Relaxed structures: Li2Ta2SeTe3

Hydrostatic pressure was applied to Li2Ta2SeTe3. The atoms and the lattice relaxed at each pressure.

Li2Ta2SeTe3 (P3m1), relaxed in HSE06 (VASP):
{"group": "P3m1", "cell": {"a": 3.659, "c": 14.544}, "sites": [["Li", "1a", 0, 0, 0.4916], ["Li", "1a", 0, 0, 0.9749], ["Se", "1b", "1/3", "2/3", 0.8626], ["Ta", "1a", 0, 0, 0.2366], ["Ta", "1a", 0, 0, 0.7534], ["Te", "1b", "1/3", "2/3", 0.6296], ["Te", "1c", "2/3", "1/3", 0.1133], ["Te", "1c", "2/3", "1/3", 0.3601]]}

Li2Ta2SeTe3 (P3m1), relaxed in SCAN (VASP):
{"group": "P3m1", "cell": {"a": 3.665, "c": 14.538}, "sites": [["Li", "1a", 0, 0, 0.4884], ["Li", "1a", 0, 0, 0.9757], ["Se", "1b", "1/3", "2/3", 0.8634], ["Ta", "1a", 0, 0, 0.2365], ["Ta", "1a", 0, 0, 0.7541], ["Te", "1b", "1/3", "2/3", 0.6306], ["Te", "1c", "2/3", "1/3", 0.1138], ["Te", "1c", "2/3", "1/3", 0.3594]]}

Li2Ta2SeTe3 (P3m1), relaxed in r2SCAN0 (VASP):
{"group": "P3m1", "cell": {"a": 3.658, "c": 14.513}, "sites": [["Li", "1a", 0, 0, 0.4913], ["Li", "1a", 0, 0, 0.9753], ["Se", "1b", "1/3", "2/3", 0.8624], ["Ta", "1a", 0, 0, 0.2366], ["Ta", "1a", 0, 0, 0.7532], ["Te", "1b", "1/3", "2/3", 0.6296], ["Te", "1c", "2/3", "1/3", 0.1135], ["Te", "1c", "2/3", "1/3", 0.3599]]}

Li2Ta2SeTe3 (P3m1), at 1 GPa, relaxed in HSE06 (VASP):
{"group": "P3m1", "cell": {"a": 3.644, "c": 14.437}, "sites": [["Li", "1a", 0, 0, 0.491], ["Li", "1a", 0, 0, 0.9749], ["Se", "1b", "1/3", "2/3", 0.8636], ["Ta", "1a", 0, 0, 0.2367], ["Ta", "1a", 0, 0, 0.7535], ["Te", "1b", "1/3", "2/3", 0.6287], ["Te", "1c", "2/3", "1/3", 0.1124], ["Te", "1c", "2/3", "1/3", 0.3612]]}

Li2Ta2SeTe3 (P3m1), at 1 GPa, relaxed in PBEsol (VASP):
{"group": "P3m1", "cell": {"a": 3.625, "c": 14.41}, "sites": [["Li", "1a", 0, 0, 0.4917], ["Li", "1a", 0, 0, 0.9751], ["Se", "1b", "1/3", "2/3", 0.8643], ["Ta", "1a", 0, 0, 0.2363], ["Ta", "1a", 0, 0, 0.7538], ["Te", "1b", "1/3", "2/3", 0.628], ["Te", "1c", "2/3", "1/3", 0.1111], ["Te", "1c", "2/3", "1/3", 0.3617]]}

Li2Ta2SeTe3 (P3m1), at 1 GPa, relaxed in r2SCAN (VASP):
{"group": "P3m1", "cell": {"a": 3.68, "c": 14.441}, "sites": [["Li", "1a", 0, 0, 0.4898], ["Li", "1a", 0, 0, 0.9752], ["Se", "1b", "1/3", "2/3", 0.8642], ["Ta", "1a", 0, 0, 0.2368], ["Ta", "1a", 0, 0, 0.7537], ["Te", "1b", "1/3", "2/3", 0.6285], ["Te", "1c", "2/3", "1/3", 0.1123], ["Te", "1c", "2/3", "1/3", 0.3615]]}

Li2Ta2SeTe3 (P3m1), at 1 GPa, relaxed in SCAN (VASP):
{"group": "P3m1", "cell": {"a": 3.651, "c": 14.425}, "sites": [["Li", "1a", 0, 0, 0.4908], ["Li", "1a", 0, 0, 0.9763], ["Se", "1b", "1/3", "2/3", 0.8633], ["Ta", "1a", 0, 0, 0.2366], ["Ta", "1a", 0, 0, 0.753], ["Te", "1b", "1/3", "2/3", 0.6286], ["Te", "1c", "2/3", "1/3", 0.1128], ["Te", "1c", "2/3", "1/3", 0.3606]]}

Li2Ta2SeTe3 (P3m1), at 1 GPa, relaxed in r2SCAN0 (VASP):
{"group": "P3m1", "cell": {"a": 3.644, "c": 14.42}, "sites": [["Li", "1a", 0, 0, 0.4903], ["Li", "1a", 0, 0, 0.9758], ["Se", "1b", "1/3", "2/3", 0.8635], ["Ta", "1a", 0, 0, 0.2367], ["Ta", "1a", 0, 0, 0.7534], ["Te", "1b", "1/3", "2/3", 0.6288], ["Te", "1c", "2/3", "1/3", 0.1127], ["Te", "1c", "2/3", "1/3", 0.3608]]}

Li2Ta2SeTe3 (P3m1), at 2 GPa, relaxed in HSE06 (VASP):
{"group": "P3m1", "cell": {"a": 3.63, "c": 14.334}, "sites": [["Li", "1a", 0, 0, 0.4916], ["Li", "1a", 0, 0, 0.9753], ["Se", "1b", "1/3", "2/3", 0.8642], ["Ta", "1a", 0, 0, 0.2366], ["Ta", "1a", 0, 0, 0.7533], ["Te", "1b", "1/3", "2/3", 0.6276], ["Te", "1c", "2/3", "1/3", 0.1113], ["Te", "1c", "2/3", "1/3", 0.362]]}

Li2Ta2SeTe3 (P3m1), at 2 GPa, relaxed in PBEsol (VASP):
{"group": "P3m1", "cell": {"a": 3.611, "c": 14.311}, "sites": [["Li", "1a", 0, 0, 0.492], ["Li", "1a", 0, 0, 0.9752], ["Se", "1b", "1/3", "2/3", 0.8651], ["Ta", "1a", 0, 0, 0.2363], ["Ta", "1a", 0, 0, 0.7538], ["Te", "1b", "1/3", "2/3", 0.627], ["Te", "1c", "2/3", "1/3", 0.11], ["Te", "1c", "2/3", "1/3", 0.3626]]}

Li2Ta2SeTe3 (P3m1), at 2 GPa, relaxed in r2SCAN (VASP):
{"group": "P3m1", "cell": {"a": 3.665, "c": 14.342}, "sites": [["Li", "1a", 0, 0, 0.4923], ["Li", "1a", 0, 0, 0.9752], ["Se", "1b", "1/3", "2/3", 0.8644], ["Ta", "1a", 0, 0, 0.2365], ["Ta", "1a", 0, 0, 0.7532], ["Te", "1b", "1/3", "2/3", 0.6273], ["Te", "1c", "2/3", "1/3", 0.1109], ["Te", "1c", "2/3", "1/3", 0.3622]]}

Li2Ta2SeTe3 (P3m1), at 2 GPa, relaxed in r2SCAN0 (VASP):
{"group": "P3m1", "cell": {"a": 3.629, "c": 14.332}, "sites": [["Li", "1a", 0, 0, 0.4916], ["Li", "1a", 0, 0, 0.9747], ["Se", "1b", "1/3", "2/3", 0.864], ["Ta", "1a", 0, 0, 0.2368], ["Ta", "1a", 0, 0, 0.7533], ["Te", "1b", "1/3", "2/3", 0.628], ["Te", "1c", "2/3", "1/3", 0.1118], ["Te", "1c", "2/3", "1/3", 0.3619]]}

Li2Ta2SeTe3 (P3m1), at 4 GPa, relaxed in HSE06 (VASP):
{"group": "P3m1", "cell": {"a": 3.603, "c": 14.165}, "sites": [["Li", "1a", 0, 0, 0.4919], ["Li", "1a", 0, 0, 0.9756], ["Se", "1b", "1/3", "2/3", 0.8657], ["Ta", "1a", 0, 0, 0.2365], ["Ta", "1a", 0, 0, 0.7533], ["Te", "1b", "1/3", "2/3", 0.6259], ["Te", "1c", "2/3", "1/3", 0.1096], ["Te", "1c", "2/3", "1/3", 0.3635]]}

Li2Ta2SeTe3 (P3m1), at 4 GPa, relaxed in r2SCAN (VASP):
{"group": "P3m1", "cell": {"a": 3.637, "c": 14.164}, "sites": [["Li", "1a", 0, 0, 0.4913], ["Li", "1a", 0, 0, 0.9766], ["Se", "1b", "1/3", "2/3", 0.866], ["Ta", "1a", 0, 0, 0.2363], ["Ta", "1a", 0, 0, 0.7533], ["Te", "1b", "1/3", "2/3", 0.6255], ["Te", "1c", "2/3", "1/3", 0.1093], ["Te", "1c", "2/3", "1/3", 0.3636]]}

Li2Ta2SeTe3 (P3m1), at 4 GPa, relaxed in r2SCAN0 (VASP):
{"group": "P3m1", "cell": {"a": 3.603, "c": 14.157}, "sites": [["Li", "1a", 0, 0, 0.4918], ["Li", "1a", 0, 0, 0.9754], ["Se", "1b", "1/3", "2/3", 0.8653], ["Ta", "1a", 0, 0, 0.2366], ["Ta", "1a", 0, 0, 0.7532], ["Te", "1b", "1/3", "2/3", 0.6263], ["Te", "1c", "2/3", "1/3", 0.1102], ["Te", "1c", "2/3", "1/3", 0.3632]]}
